Relaxed structures from a DFT study of Na on Y's site in YOF (R-3m)

They can include metastable forms and reference structures, such as a clean host or a free molecule. Learned potentials proposed many of the starting structures, and made any amorphous part.

A periodic cell (F22NaO22Y21, charge +2, net moment 2 μB), relaxed in HSE06:
66
Lattice="7.5924 -6.5752 0 -7.5924 -2.1917 6.2998 -1.8981 -7.6711 -6.2998" pbc="T T T"
F -0.416 -8.547 -5.239
Y 3.629 -13.046 -4.82
Y -1.931 -10.051 -4.526
Y 1.898 -9.812 -4.521
O 1.947 -14.184 -3.955
O 0.07 -10.978 -4.026
O 3.779 -10.999 -3.972
O 1.879 -7.58 -4.003
O -2.259 -7.352 -3.471
O -3.181 -6.878 -2.678
O -1.904 -10.067 -2.357
O 0.067 -6.561 -2.368
O -0.03 -13.172 -2.265
O 1.953 -9.809 -2.274
O 5.718 -9.792 -2.332
Y 0.006 -10.953 -1.769
Y -3.822 -10.96 -1.742
Y 3.876 -10.792 -1.703
Y -5.804 -7.8 -1.73
Y 1.971 -7.695 -1.683
Y -0.036 -4.304 -1.702
Na -1.829 -8.017 -1.279
F 2.354 -12.309 -1.164
F 1.857 -5.485 -0.76
F -7.55 -8.842 -0.69
F -3.931 -8.763 -0.678
F 3.896 -8.714 -0.656
F -1.916 -5.378 -0.706
F 0.023 -2.194 -0.698
F -1.963 -12.141 -0.62
F 0.117 -8.804 -0.63
F -5.893 -11.917 -0.548
F 0.146 -11.149 0.537
F -5.795 -7.549 0.642
F -3.921 -4.362 0.645
F 3.752 -4.361 0.599
F -1.894 -14.413 0.716
F -3.816 -10.972 0.729
F 1.973 -7.611 0.707
F 0.024 -4.38 0.704
F -1.906 -7.66 0.831
F 5.868 -7.571 0.79
Y -7.495 -8.647 1.62
Y -1.889 -12.051 1.714
Y -3.751 -8.762 1.712
Y 3.786 -8.773 1.745
Y 0.006 -8.71 1.713
Y -1.957 -5.51 1.707
Y -5.701 -5.451 1.768
Y 1.892 -5.48 1.764
O -1.835 -9.892 2.233
O -1.971 -3.33 2.244
O 1.861 -9.838 2.281
O -7.609 -6.579 2.346
O -3.85 -6.58 2.274
O -0.01 -6.526 2.288
O -3.83 -2.238 3.95
O -3.765 -8.785 3.975
O -0.005 -8.715 3.987
O -5.716 -5.457 3.98
O -1.98 -5.46 4.006
Y -1.846 -9.819 4.503
Y -3.854 -6.579 4.502
Y -0.058 -6.531 4.516
Y -5.74 -3.287 4.506
F -1.94 -7.65 5.543

A periodic cell (F22NaO22Y21), relaxed in HSE06:
66
Lattice="7.5924 -6.5752 0 -7.5924 -2.1917 6.2998 -1.8981 -7.6711 -6.2998" pbc="T T T"
F -0.157 -8.675 -5.478
Y 3.696 -13.099 -4.752
Y -1.948 -9.906 -4.505
Y 1.882 -9.824 -4.535
O 0.022 -10.95 -4.026
O -2.005 -7.622 -3.992
O 1.911 -7.639 -4.03
O 1.903 -14.195 -3.925
O 3.771 -10.986 -3.946
O -2.906 -7.119 -2.96
O -1.918 -10.021 -2.34
O 1.896 -9.816 -2.275
O 5.705 -9.781 -2.319
O 0.109 -6.512 -2.286
O -0.022 -13.134 -2.235
Y -0.039 -10.915 -1.769
Y 5.709 -7.631 -1.778
Y -3.809 -10.93 -1.741
Y 3.855 -10.763 -1.713
Y -5.822 -7.825 -1.696
Y 1.878 -7.624 -1.735
Y -0.051 -4.411 -1.699
Na -1.674 -7.807 -1.364
F 2.546 -12.428 -1.241
F -7.61 -8.801 -0.694
F 3.807 -8.721 -0.688
F -0.028 -2.171 -0.673
F -1.955 -12.065 -0.64
F -5.797 -12.003 -0.626
F 0.094 -8.854 -0.566
F -3.962 -8.77 -0.647
F 1.931 -5.455 -0.628
F -2 -5.325 -0.639
F 0.207 -11.209 0.498
F -1.91 -14.257 0.684
F -3.814 -10.987 0.713
F -5.825 -7.55 0.693
F 1.929 -7.624 0.742
F 5.651 -7.632 0.67
F -0.008 -4.365 0.724
F -4.001 -4.334 0.672
F 3.793 -4.345 0.664
F -1.913 -7.629 0.828
Y -1.908 -12.068 1.727
Y -3.782 -8.748 1.708
Y -0.011 -8.697 1.745
Y -1.943 -5.475 1.728
Y 3.744 -8.765 1.755
Y -7.587 -8.713 1.849
Y -5.734 -5.472 1.825
Y 1.891 -5.447 1.779
O -1.854 -9.88 2.228
O 1.813 -9.849 2.336
O -3.841 -6.553 2.303
O -0.005 -6.519 2.319
O -1.981 -3.287 2.253
O -7.651 -6.543 2.354
O -3.784 -8.752 3.976
O -0.032 -8.711 4.017
O -5.733 -5.483 4.035
O -1.95 -5.446 4.01
O -3.862 -2.257 3.975
Y -3.837 -6.558 4.542
Y -0.036 -6.516 4.561
Y -5.767 -3.302 4.585
F -1.925 -7.634 5.556

A periodic cell (F22NaO22Y21, charge +2, net moment 2 μB), relaxed in DD-RSH-CAM:
66
Lattice="7.5924 -6.5752 0 -7.5924 -2.1917 6.2998 -1.8981 -7.6711 -6.2998" pbc="T T T"
F -0.401 -8.553 -5.227
Y 3.637 -13.05 -4.81
Y -1.93 -10.051 -4.532
Y 1.901 -9.81 -4.521
O 1.944 -14.186 -3.952
O 0.073 -10.981 -4.021
O 3.777 -11.003 -3.969
O 1.883 -7.582 -4.008
O -2.199 -7.339 -3.49
O -3.137 -6.909 -2.7
O -1.912 -10.083 -2.366
O 0.056 -6.549 -2.352
O -0.036 -13.178 -2.263
O 1.953 -9.797 -2.271
O 5.713 -9.777 -2.338
Y -0.009 -10.951 -1.773
Y -3.824 -10.97 -1.745
Y 3.873 -10.781 -1.699
Y -5.812 -7.805 -1.727
Y 1.982 -7.694 -1.689
Y -0.044 -4.274 -1.695
Na -1.853 -8.065 -1.264
F 2.406 -12.338 -1.22
F 1.854 -5.487 -0.801
F -7.543 -8.847 -0.685
F -3.951 -8.777 -0.671
F 3.906 -8.712 -0.654
F -1.922 -5.316 -0.681
F 0.015 -2.18 -0.699
F -1.97 -12.132 -0.626
F 0.111 -8.819 -0.62
F -5.894 -11.927 -0.547
F 0.159 -11.188 0.519
F -5.807 -7.54 0.639
F -3.956 -4.352 0.644
F 3.759 -4.389 0.602
F -1.889 -14.398 0.709
F -3.813 -10.98 0.735
F 1.968 -7.6 0.701
F 0.045 -4.371 0.702
F -1.914 -7.655 0.838
F 5.877 -7.563 0.816
Y -7.488 -8.648 1.617
Y -1.888 -12.056 1.712
Y -3.755 -8.768 1.713
Y 3.78 -8.774 1.744
Y 0.004 -8.695 1.716
Y -1.962 -5.51 1.708
Y -5.71 -5.45 1.78
Y 1.895 -5.479 1.77
O -1.828 -9.888 2.228
O -1.974 -3.335 2.236
O 1.85 -9.831 2.284
O -3.855 -6.579 2.28
O -0.014 -6.52 2.293
O -7.612 -6.584 2.359
O -3.833 -2.241 3.947
O -3.762 -8.788 3.972
O -0.008 -8.707 3.988
O -1.986 -5.468 4.008
O -5.722 -5.446 3.985
Y -1.846 -9.81 4.494
Y -3.862 -6.58 4.508
Y -0.065 -6.525 4.52
Y -5.741 -3.281 4.504
F -1.941 -7.653 5.558

A periodic cell (F22NaO22Y21), relaxed in DD-RSH-CAM:
66
Lattice="7.5924 -6.5752 0 -7.5924 -2.1917 6.2998 -1.8981 -7.6711 -6.2998" pbc="T T T"
F -0.141 -8.684 -5.479
Y 3.701 -13.104 -4.76
Y -1.949 -9.916 -4.511
Y 1.887 -9.825 -4.536
O 0.024 -10.952 -4.027
O -1.986 -7.633 -4.028
O 1.91 -7.636 -4.032
O 1.906 -14.192 -3.925
O 3.769 -10.993 -3.941
O -2.875 -7.137 -3
O -1.921 -10.052 -2.35
O 1.891 -9.811 -2.276
O 5.695 -9.773 -2.317
O 0.136 -6.494 -2.292
O -0.031 -13.136 -2.235
Y -0.046 -10.916 -1.769
Y 5.707 -7.628 -1.775
Y -3.815 -10.933 -1.74
Y 3.846 -10.748 -1.706
Y -5.836 -7.825 -1.691
Y 1.884 -7.622 -1.735
Y -0.055 -4.402 -1.698
Na -1.664 -7.811 -1.372
F 2.555 -12.432 -1.27
F -7.609 -8.8 -0.699
F 3.804 -8.72 -0.685
F -0.026 -2.166 -0.676
F -1.963 -12.07 -0.635
F -5.8 -12.007 -0.625
F 0.095 -8.857 -0.557
F -3.994 -8.787 -0.632
F 1.937 -5.457 -0.626
F -2.002 -5.284 -0.626
F 0.208 -11.221 0.492
F -1.913 -14.252 0.687
F -3.815 -10.992 0.721
F 5.649 -7.629 0.669
F -5.828 -7.54 0.688
F -0.003 -4.37 0.725
F 3.804 -4.351 0.667
F -4.009 -4.326 0.674
F -1.912 -7.628 0.841
F 1.928 -7.624 0.75
Y -1.916 -12.07 1.733
Y -3.78 -8.75 1.712
Y -1.943 -5.477 1.73
Y 3.74 -8.762 1.759
Y -7.579 -8.708 1.847
Y -0.01 -8.687 1.752
Y -5.737 -5.469 1.83
Y 1.894 -5.451 1.781
O -1.851 -9.878 2.231
O 1.809 -9.849 2.339
O -3.845 -6.552 2.304
O -0.007 -6.515 2.322
O -1.984 -3.289 2.252
O -7.654 -6.539 2.356
O -3.78 -8.748 3.978
O -0.037 -8.711 4.021
O -5.733 -5.482 4.036
O -1.95 -5.448 4.011
O -3.867 -2.253 3.976
Y -3.836 -6.558 4.544
Y -0.039 -6.517 4.564
Y -5.766 -3.299 4.588
F -1.925 -7.631 5.564
